Relaxed structures: MnFeNi

In MnFeNi, every Ni atom was replaced by Co, Pd or Pt. Each began in the structure of MnFeNi, and the atoms and the lattice relaxed within its symmetry.

MnFePd (Cm), held on the lattice of MnFeNi, spin-polarized, relaxed in PBE (VASP):
{"group": "Cm", "cell": {"a": 4.331, "b": 2.501, "c": 6.097, "beta": 90.81}, "sites": [["Fe", "2a", 0.4944, 0.5, 0.0176], ["Mn", "2a", 0.3386, 0, 0.3156], ["Pd", "2a", 0.1669, 0.5, 0.6668]]}
